Relaxed structures: Tl2Au4S3

In Tl2Au4S3, one Au atom in 16 (site 2 of 2) was replaced by Ni, Cd or Pb. All runs used one cell of 36 atoms, in which the atoms and the lattice relaxed.

Tl2Au4S3 (Pmmn), relaxed in r2SCAN:
{"group": "Pmmn", "origin": 2, "cell": {"a": 7.579, "b": 12.172, "c": 4.806}, "sites": [["Au", "4c", 0, 0, 0], ["Au", "4e", 0.25, 0.0918, 0.445], ["S", "2a", 0.25, 0.25, 0.1752], ["S", "4e", 0.25, 0.5568, 0.7516], ["Tl", "4f", 0.0257, 0.75, 0.2618]]}

Tl2Au4S3 (Pmmn), relaxed in PBEsol:
{"group": "Pmmn", "origin": 2, "cell": {"a": 7.461, "b": 11.867, "c": 4.731}, "sites": [["Au", "4c", 0, 0, 0], ["Au", "4e", 0.25, 0.0882, 0.4368], ["S", "2a", 0.25, 0.25, 0.1651], ["S", "4e", 0.25, 0.5625, 0.7496], ["Tl", "4f", 0.0267, 0.75, 0.274]]}

Tl2Au4S3 (Pmmn), relaxed in r2SCAN+rVV10:
{"group": "Pmmn", "origin": 2, "cell": {"a": 7.516, "b": 11.881, "c": 4.736}, "sites": [["Au", "4c", 0, 0, 0], ["Au", "4e", 0.25, 0.0875, 0.4437], ["S", "2a", 0.25, 0.25, 0.1714], ["S", "4e", 0.25, 0.5652, 0.7534], ["Tl", "4f", 0.0286, 0.75, 0.272]]}

Tl2Au4S3 (Pmmn), relaxed in HISS:
{"group": "Pmmn", "origin": 2, "cell": {"a": 7.593, "b": 12.461, "c": 4.82}, "sites": [["Au", "4c", 0, 0, 0], ["Au", "4e", 0.25, 0.0957, 0.4582], ["S", "2a", 0.25, 0.25, 0.193], ["S", "4e", 0.25, 0.551, 0.7537], ["Tl", "4f", 0.0244, 0.75, 0.2324]]}

Ni substituting for Au (site 2 of 2) in Tl2Au4S3 (Pmmn), 1 in 16, spin-polarized, relaxed in r2SCAN:
36
Lattice="-7.5702 -0.0118 -4.7495 7.5702 -0.0118 -4.7495 0 -12.1483 -0.0295" pbc="T T T"
S 0 -8.453 -8.309
S 0 -3.659 -8.208
Tl -2.087 -0.097 -8.144
Tl 2.087 -0.097 -8.144
Au 0 -10.316 -6.89
Ni 0 -2.126 -6.678
Tl -1.687 -6.1 -6.082
Tl 1.687 -6.1 -6.082
S -3.799 -9.831 -5.967
S 3.799 -9.831 -5.967
S -3.832 -2.323 -5.967
S 3.832 -2.323 -5.967
S 0 -0.176 -5.672
Au -5.681 -9.134 -4.759
Au -1.89 -9.137 -4.798
Au 1.89 -9.137 -4.798
Au 5.681 -9.134 -4.759
Au -1.883 -2.99 -4.849
Au 1.883 -2.99 -4.849
Au -5.684 -2.969 -4.669
Au 5.684 -2.969 -4.669
S -3.735 -6.062 -3.955
S 3.735 -6.062 -3.955
S 0 -3.688 -3.654
Tl -2.063 -12.128 -3.582
Tl 2.063 -12.128 -3.582
S 0 -8.433 -3.608
Au -3.754 -7.997 -2.672
Au 3.754 -7.997 -2.672
Au -3.727 -4.132 -2.669
Au 3.727 -4.132 -2.669
Au 0 -10.24 -2.126
Au 0 -1.923 -2.124
Tl -1.692 -6.051 -1.22
Tl 1.692 -6.051 -1.22
S 0 -0.018 -0.8

Ni substituting for Au (site 2 of 2) in Tl2Au4S3 (Pmmn), 1 in 16, spin-polarized, relaxed in PBEsol:
36
Lattice="-7.4346 -0.0289 -4.6803 7.4346 -0.0289 -4.6803 0 -11.8493 -0.0738" pbc="T T T"
S 0 -8.207 -8.208
S 0 -3.626 -8.029
Tl -2.014 -0.178 -7.947
Tl 2.014 -0.178 -7.947
Au 0 -10.043 -6.772
Ni 0 -2.027 -6.618
Tl -1.65 -5.962 -6.075
Tl 1.65 -5.962 -6.075
S -3.731 -9.695 -5.91
S 3.731 -9.695 -5.91
S -3.778 -2.242 -5.923
S 3.778 -2.242 -5.923
S 0 -0.191 -5.511
Au -1.858 -8.927 -4.756
Au 1.858 -8.927 -4.756
Au -1.844 -2.921 -4.815
Au 1.844 -2.921 -4.815
Au -5.579 -8.941 -4.712
Au 5.579 -8.941 -4.712
Au -5.596 -2.921 -4.611
Au 5.596 -2.921 -4.611
S -3.669 -5.939 -3.969
S 3.669 -5.939 -3.969
S 0 -8.145 -3.584
S 0 -3.661 -3.605
Tl -2.064 -11.841 -3.509
Tl 2.064 -11.841 -3.509
Au -3.687 -7.861 -2.688
Au 3.687 -7.861 -2.688
Au -3.649 -4.009 -2.706
Au 3.649 -4.009 -2.706
Au 0 -9.942 -2.11
Au 0 -1.923 -2.063
Tl -1.652 -5.9 -1.282
Tl 1.652 -5.9 -1.282
S 0 -0.013 -0.758

Ni substituting for Au (site 2 of 2) in Tl2Au4S3 (Pmmn), 1 in 16, spin-polarized, relaxed in r2SCAN+rVV10:
36
Lattice="-7.5095 -0.0113 -4.6838 7.5095 -0.0113 -4.6838 0 -11.8661 -0.0287" pbc="T T T"
S 0 -8.158 -8.205
S 0 -3.674 -8.093
Tl -2.089 -0.074 -8.002
Tl 2.089 -0.074 -8.002
Au 0 -10.023 -6.787
Ni 0 -2.101 -6.612
Tl -1.654 -5.958 -6.03
Tl 1.654 -5.958 -6.03
S -3.767 -9.703 -5.871
S 3.767 -9.703 -5.871
S -3.803 -2.178 -5.873
S 3.803 -2.178 -5.873
S 0 -0.17 -5.58
Au -1.867 -2.929 -4.787
Au 1.867 -2.929 -4.787
Au -5.634 -8.925 -4.691
Au -1.874 -8.924 -4.729
Au 1.874 -8.924 -4.729
Au 5.634 -8.925 -4.691
Au -5.645 -2.9 -4.598
Au 5.645 -2.9 -4.598
S -3.71 -5.926 -3.912
S 3.71 -5.926 -3.912
S 0 -8.134 -3.566
S 0 -3.706 -3.616
Tl -2.069 -11.854 -3.489
Tl 2.069 -11.854 -3.489
Au -3.723 -7.862 -2.633
Au 3.723 -7.862 -2.633
Au -3.694 -3.992 -2.635
Au 3.694 -3.992 -2.635
Au 0 -9.952 -2.099
Au 0 -1.937 -2.092
Tl -1.654 -5.899 -1.241
Tl 1.654 -5.899 -1.241
S 0 -0.018 -0.785

Cd substituting for Au (site 2 of 2) in Tl2Au4S3 (Pmmn), 1 in 16, relaxed in r2SCAN:
36
Lattice="-7.5301 0.0264 -4.8648 7.5301 0.0264 -4.8648 0 -12.1391 0.0696" pbc="T T T"
S 0 -3.772 -8.683
S 0 -8.358 -8.48
Au 0 -10.185 -7.032
Cd 0 -2.35 -6.659
S -3.768 -9.733 -6.082
S 3.768 -9.733 -6.082
Tl -1.689 -6.127 -6.117
Tl 1.689 -6.127 -6.117
S -3.685 -2.274 -6.006
S 3.685 -2.274 -6.006
S 0 0 -5.84
Au -1.88 -9.074 -4.856
Au 1.88 -9.074 -4.856
Au -5.613 -2.947 -4.861
Au 5.613 -2.947 -4.861
Au -5.639 -9.057 -4.836
Au 5.639 -9.057 -4.836
Au -1.896 -3.077 -4.718
Au 1.896 -3.077 -4.718
S -3.748 -5.998 -3.974
S 3.748 -5.998 -3.974
Tl -2.005 -12.05 -3.593
Tl 2.005 -12.05 -3.593
Tl -5.398 -12.024 -3.586
Tl 5.398 -12.024 -3.586
S 0 -8.392 -3.628
S 0 -3.757 -3.494
Au -3.753 -7.947 -2.698
Au 3.753 -7.947 -2.698
Au -3.799 -4.096 -2.635
Au 3.799 -4.096 -2.635
Au 0 -10.164 -2.106
Au 0 -1.887 -2.101
Tl -1.689 -6.078 -1.209
Tl 1.689 -6.078 -1.209
S 0 -12.077 -0.778

Cd substituting for Au (site 2 of 2) in Tl2Au4S3 (Pmmn), 1 in 16, relaxed in PBEsol:
36
Lattice="-7.4181 0.0275 -4.794 7.4181 0.0275 -4.794 0 -11.8035 0.0731" pbc="T T T"
S 0 -3.747 -8.565
S 0 -8.043 -8.353
Au 0 -9.844 -6.893
Cd 0 -2.297 -6.591
Tl -1.655 -5.954 -6.077
Tl 1.655 -5.954 -6.077
S -3.71 -9.531 -5.998
S 3.71 -9.531 -5.998
S -3.627 -2.131 -5.918
S 3.627 -2.131 -5.918
S 0 0.008 -5.724
Au -5.554 -8.801 -4.765
Au -1.849 -8.825 -4.781
Au 1.849 -8.825 -4.781
Au 5.554 -8.801 -4.765
Au -5.526 -2.861 -4.785
Au 5.526 -2.861 -4.785
Au -1.872 -2.992 -4.642
Au 1.872 -2.992 -4.642
S -3.695 -5.826 -3.955
S 3.695 -5.826 -3.955
S 0 -8.1 -3.556
Tl -5.299 -11.69 -3.461
Tl -1.974 -11.732 -3.48
Tl 1.974 -11.732 -3.48
Tl 5.299 -11.69 -3.461
S 0 -3.73 -3.448
Au -3.695 -7.773 -2.696
Au 3.695 -7.773 -2.696
Au -3.756 -3.936 -2.618
Au 3.756 -3.936 -2.618
Au 0 -9.849 -2.026
Au 0 -1.886 -2.038
Tl -1.661 -5.912 -1.244
Tl 1.661 -5.912 -1.244
S 0 -11.755 -0.707

Cd substituting for Au (site 2 of 2) in Tl2Au4S3 (Pmmn), 1 in 16, relaxed in r2SCAN+rVV10:
36
Lattice="-7.4941 0.0182 -4.7791 7.4941 0.0182 -4.7791 0 -11.8256 0.0497" pbc="T T T"
S 0 -3.793 -8.536
S 0 -8.04 -8.365
Au 0 -9.862 -6.915
Cd 0 -2.288 -6.596
Tl -1.659 -5.971 -6.059
Tl 1.659 -5.971 -6.059
S -3.748 -9.602 -5.962
S 3.748 -9.602 -5.962
S -3.688 -2.12 -5.901
S 3.688 -2.12 -5.901
S 0 0.01 -5.706
Au -1.87 -8.852 -4.773
Au 1.87 -8.852 -4.773
Au -5.612 -8.829 -4.763
Au 5.612 -8.829 -4.763
Au -5.594 -2.881 -4.771
Au 5.594 -2.881 -4.771
Au -1.898 -2.997 -4.662
Au 1.898 -2.997 -4.662
S -3.746 -5.853 -3.93
S 3.746 -5.853 -3.93
S 0 -8.085 -3.58
Tl -2.029 -11.758 -3.475
Tl 2.029 -11.758 -3.475
Tl -5.352 -11.721 -3.476
Tl 5.352 -11.721 -3.476
S 0 -3.765 -3.502
Au -3.739 -7.807 -2.66
Au 3.739 -7.807 -2.66
Au -3.782 -3.945 -2.599
Au 3.782 -3.945 -2.599
Au 0 -9.868 -2.071
Au 0 -1.909 -2.087
Tl -1.659 -5.923 -1.268
Tl 1.659 -5.923 -1.268
S 0 -11.796 -0.763

Pb substituting for Au (site 2 of 2) in Tl2Au4S3 (Pmmn), 1 in 16, relaxed in r2SCAN:
36
Lattice="-7.5863 -0.059 -4.7665 7.5863 -0.059 -4.7665 0 -12.4288 -0.1563" pbc="T T T"
S 0 -4.545 -8.844
S 0 -8.668 -8.488
Au 0 -10.432 -6.972
Pb 0 -2.441 -6.921
S -3.761 -10.021 -6.054
S 3.761 -10.021 -6.054
Tl -1.714 -6.349 -6.087
Tl 1.714 -6.349 -6.087
S -3.829 -2.475 -5.997
S 3.829 -2.475 -5.997
S 0 -12.369 -5.723
Au -5.678 -9.347 -4.874
Au 5.678 -9.347 -4.874
Au -5.719 -3.346 -4.925
Au 5.719 -3.346 -4.925
Au -1.889 -9.329 -4.821
Au 1.889 -9.329 -4.821
Au -1.931 -3.155 -4.795
Au 1.931 -3.155 -4.795
S -3.838 -6.179 -4.008
S 3.838 -6.179 -4.008
Tl -2.033 -12.386 -3.68
Tl 2.033 -12.386 -3.68
Tl -5.446 -12.261 -3.586
Tl 5.446 -12.261 -3.586
S 0 -8.687 -3.591
S 0 -3.748 -3.588
Au -3.825 -8.142 -2.757
Au 3.825 -8.142 -2.757
Au -3.796 -4.244 -2.7
Au 3.796 -4.244 -2.7
Au 0 -10.527 -2.145
Au 0 -1.939 -2.109
Tl -1.666 -6.317 -1.367
Tl 1.666 -6.317 -1.367
S 0 -0.061 -0.736

Pb substituting for Au (site 2 of 2) in Tl2Au4S3 (Pmmn), 1 in 16, relaxed in PBEsol:
36
Lattice="-7.4611 -0.0508 -4.7072 7.4611 -0.0508 -4.7072 0 -12.0719 -0.1376" pbc="T T T"
S 0 -4.49 -8.773
S 0 -8.331 -8.358
Tl -2.124 -11.969 -8.194
Tl 2.124 -11.969 -8.194
Au 0 -10.085 -6.847
Pb 0 -2.448 -6.839
S -3.709 -9.796 -5.988
S 3.709 -9.796 -5.988
Tl -1.682 -6.153 -6.028
Tl 1.682 -6.153 -6.028
S -3.756 -2.301 -5.888
S 3.756 -2.301 -5.888
S 0 -12.041 -5.647
Au -5.589 -9.067 -4.805
Au -1.863 -9.06 -4.766
Au 1.863 -9.06 -4.766
Au 5.589 -9.067 -4.805
Au -5.619 -3.227 -4.844
Au 5.619 -3.227 -4.844
Au -1.907 -3.062 -4.688
Au 1.907 -3.062 -4.688
S -3.799 -5.973 -3.978
S 3.799 -5.973 -3.978
Tl -1.99 -12.034 -3.586
Tl 1.99 -12.034 -3.586
S 0 -8.373 -3.544
S 0 -3.722 -3.507
Au -3.762 -7.945 -2.758
Au 3.762 -7.945 -2.758
Au -3.757 -4.057 -2.658
Au 3.757 -4.057 -2.658
Au 0 -10.177 -2.075
Au 0 -1.921 -2.041
Tl -1.64 -6.146 -1.413
Tl 1.64 -6.146 -1.413
S 0 -0.05 -0.682

Pb substituting for Au (site 2 of 2) in Tl2Au4S3 (Pmmn), 1 in 16, relaxed in r2SCAN+rVV10:
36
Lattice="-7.5239 -0.0459 -4.7125 7.5239 -0.0459 -4.7125 0 -12.077 -0.1248" pbc="T T T"
S 0 -4.479 -8.767
S 0 -8.312 -8.373
Au 0 -10.091 -6.88
Pb 0 -2.416 -6.82
S -3.747 -9.824 -5.976
S 3.747 -9.824 -5.976
Tl -1.681 -6.143 -6.019
Tl 1.681 -6.143 -6.019
S -3.796 -2.266 -5.862
S 3.796 -2.266 -5.862
S 0 -12.016 -5.616
Au -5.638 -9.074 -4.803
Au -1.884 -9.06 -4.772
Au 1.884 -9.06 -4.772
Au 5.638 -9.074 -4.803
Au -5.675 -3.203 -4.824
Au 5.675 -3.203 -4.824
Au -1.923 -3.062 -4.694
Au 1.923 -3.062 -4.694
S -3.839 -5.971 -3.956
S 3.839 -5.971 -3.956
Tl -2.04 -12.039 -3.572
Tl 2.04 -12.039 -3.572
S 0 -8.342 -3.576
Tl -5.378 -11.963 -3.503
Tl 5.378 -11.963 -3.503
S 0 -3.763 -3.531
Au -3.802 -7.953 -2.728
Au 3.802 -7.953 -2.728
Au -3.779 -4.045 -2.628
Au 3.779 -4.045 -2.628
Au 0 -10.165 -2.112
Au 0 -1.933 -2.081
Tl -1.643 -6.146 -1.426
Tl 1.643 -6.146 -1.426
S 0 -0.046 -0.729
